Relaxed structures: Rh2CuAl3

In Rh2CuAl3, every Al atom was replaced by Ti, Ni or In. Each began in the structure of Rh2CuAl3, and the atoms and the lattice relaxed within its symmetry.

Rh2CuAl3 (Cmmm), relaxed in PBEsol (our DFT code):
{"group": "Cmmm", "cell": {"a": 4.206, "b": 12.689, "c": 2.949}, "sites": [["Al", "2c", 0, 0.5, 0.5], ["Al", "4j", 0, 0.1677, 0.5], ["Cu", "2a", 0, 0, 0], ["Rh", "4i", 0, 0.3356, 0]]}

Rh2CuAl3 (Cmmm), relaxed in r2SCAN+rVV10 (our DFT code):
{"group": "Cmmm", "cell": {"a": 4.2, "b": 12.665, "c": 2.953}, "sites": [["Al", "2c", 0, 0.5, 0.5], ["Al", "4j", 0, 0.1675, 0.5], ["Cu", "2a", 0, 0, 0], ["Rh", "4i", 0, 0.3356, 0]]}

Rh2CuAl3 (Cmmm), relaxed in r2SCAN-L (VASP):
{"group": "Cmmm", "cell": {"a": 4.223, "b": 12.74, "c": 2.967}, "sites": [["Al", "2c", 0, 0.5, 0.5], ["Al", "4j", 0, 0.1675, 0.5], ["Cu", "2a", 0, 0, 0], ["Rh", "4i", 0, 0.3357, 0]]}

Rh2CuAl3 (Cmmm), relaxed in HISS (our DFT code):
{"group": "Cmmm", "cell": {"a": 4.219, "b": 12.779, "c": 2.912}, "sites": [["Al", "2c", 0, 0.5, 0.5], ["Al", "4j", 0, 0.17, 0.5], ["Cu", "2a", 0, 0, 0], ["Rh", "4i", 0, 0.336, 0]]}

Rh2CuAl3 (Cmmm), relaxed in HSE06 (our DFT code):
{"group": "Cmmm", "cell": {"a": 4.224, "b": 12.786, "c": 2.933}, "sites": [["Al", "2c", 0, 0.5, 0.5], ["Al", "4j", 0, 0.1698, 0.5], ["Cu", "2a", 0, 0, 0], ["Rh", "4i", 0, 0.3361, 0]]}

Rh2CuTi3 (Cmmm), unstable to distortion according to a learned potential, relaxed in PBEsol (our DFT code):
{"group": "Cmmm", "cell": {"a": 4.353, "b": 13.161, "c": 2.994}, "sites": [["Cu", "2a", 0, 0, 0], ["Rh", "4i", 0, 0.331, 0], ["Ti", "2c", 0, 0.5, 0.5], ["Ti", "4j", 0, 0.1634, 0.5]]}

Rh2CuTi3 (Cmmm), unstable to distortion according to a learned potential, relaxed in r2SCAN+rVV10 (our DFT code):
{"group": "Cmmm", "cell": {"a": 4.362, "b": 13.19, "c": 3.012}, "sites": [["Cu", "2a", 0, 0, 0], ["Rh", "4i", 0, 0.3311, 0], ["Ti", "2c", 0, 0.5, 0.5], ["Ti", "4j", 0, 0.1631, 0.5]]}

Rh2CuTi3 (Cmmm), unstable to distortion according to a learned potential, relaxed in HSE06 (our DFT code):
{"group": "Cmmm", "cell": {"a": 4.368, "b": 13.179, "c": 3.019}, "sites": [["Cu", "2a", 0, 0, 0], ["Rh", "4i", 0, 0.3307, 0], ["Ti", "2c", 0, 0.5, 0.5], ["Ti", "4j", 0, 0.1634, 0.5]]}

Rh2CuNi3 (Cmmm), spin-polarized, unstable to distortion according to a learned potential, relaxed in PBEsol (our DFT code):
{"group": "Cmmm", "cell": {"a": 4.18, "b": 12.543, "c": 2.678}, "sites": [["Cu", "2a", 0, 0, 0], ["Ni", "2c", 0, 0.5, 0.5], ["Ni", "4j", 0, 0.1555, 0.5], ["Rh", "4i", 0, 0.3264, 0]]}

Rh2CuNi3 (Cmmm), spin-polarized, unstable to distortion according to a learned potential, relaxed in r2SCAN+rVV10 (our DFT code):
{"group": "Cmmm", "cell": {"a": 4.194, "b": 12.611, "c": 2.696}, "sites": [["Cu", "2a", 0, 0, 0], ["Ni", "2c", 0, 0.5, 0.5], ["Ni", "4j", 0, 0.1538, 0.5], ["Rh", "4i", 0, 0.3244, 0]]}

Rh2CuIn3 (Cmmm), unstable to distortion according to a learned potential, relaxed in PBEsol (our DFT code):
{"group": "Cmmm", "cell": {"a": 4.537, "b": 13.794, "c": 3.125}, "sites": [["Cu", "2a", 0, 0, 0], ["In", "2c", 0, 0.5, 0.5], ["In", "4j", 0, 0.1689, 0.5], ["Rh", "4i", 0, 0.3373, 0]]}

Rh2CuIn3 (Cmmm), unstable to distortion according to a learned potential, relaxed in r2SCAN+rVV10 (our DFT code):
{"group": "Cmmm", "cell": {"a": 4.537, "b": 13.786, "c": 3.133}, "sites": [["Cu", "2a", 0, 0, 0], ["In", "2c", 0, 0.5, 0.5], ["In", "4j", 0, 0.1688, 0.5], ["Rh", "4i", 0, 0.3372, 0]]}

Rh2CuIn3 (Cmmm), unstable to distortion according to a learned potential, relaxed in r2SCAN-L (VASP):
{"group": "Cmmm", "cell": {"a": 4.591, "b": 13.991, "c": 3.165}, "sites": [["Cu", "2a", 0, 0, 0], ["In", "2c", 0, 0.5, 0.5], ["In", "4j", 0, 0.1695, 0.5], ["Rh", "4i", 0, 0.3381, 0]]}

Rh2CuIn3 (Cmmm), unstable to distortion according to a learned potential, relaxed in HISS (our DFT code):
{"group": "Cmmm", "cell": {"a": 4.553, "b": 13.923, "c": 3.105}, "sites": [["Cu", "2a", 0, 0, 0], ["In", "2c", 0, 0.5, 0.5], ["In", "4j", 0, 0.1717, 0.5], ["Rh", "4i", 0, 0.3393, 0]]}

Rh2CuIn3 (Cmmm), unstable to distortion according to a learned potential, relaxed in HSE06 (our DFT code):
{"group": "Cmmm", "cell": {"a": 4.569, "b": 13.981, "c": 3.121}, "sites": [["Cu", "2a", 0, 0, 0], ["In", "2c", 0, 0.5, 0.5], ["In", "4j", 0, 0.1716, 0.5], ["Rh", "4i", 0, 0.3394, 0]]}

Rh2CuTi3 (Cmmm), held on the lattice of Rh2CuAl3, relaxed in r2SCAN (our DFT code):
{"group": "Cmmm", "cell": {"a": 4.21, "b": 12.698, "c": 2.959}, "sites": [["Cu", "2a", 0, 0, 0], ["Rh", "4i", 0, 0.3316, 0], ["Ti", "2c", 0, 0.5, 0.5], ["Ti", "4j", 0, 0.1622, 0.5]]}

Rh2CuTi3 (Cmmm), held on the lattice of Rh2CuAl3, relaxed in PBEsol (our DFT code):
{"group": "Cmmm", "cell": {"a": 4.206, "b": 12.689, "c": 2.949}, "sites": [["Cu", "2a", 0, 0, 0], ["Rh", "4i", 0, 0.3315, 0], ["Ti", "2c", 0, 0.5, 0.5], ["Ti", "4j", 0, 0.1624, 0.5]]}

Rh2CuTi3 (Cmmm), held on the lattice of Rh2CuAl3, relaxed in r2SCAN+rVV10 (our DFT code):
{"group": "Cmmm", "cell": {"a": 4.2, "b": 12.665, "c": 2.953}, "sites": [["Cu", "2a", 0, 0, 0], ["Rh", "4i", 0, 0.3316, 0], ["Ti", "2c", 0, 0.5, 0.5], ["Ti", "4j", 0, 0.1621, 0.5]]}

Rh2CuTi3 (Cmmm), held on the lattice of Rh2CuAl3, relaxed in HSE06 (our DFT code):
{"group": "Cmmm", "cell": {"a": 4.226, "b": 12.793, "c": 2.931}, "sites": [["Cu", "2a", 0, 0, 0], ["Rh", "4i", 0, 0.3308, 0], ["Ti", "2c", 0, 0.5, 0.5], ["Ti", "4j", 0, 0.1622, 0.5]]}
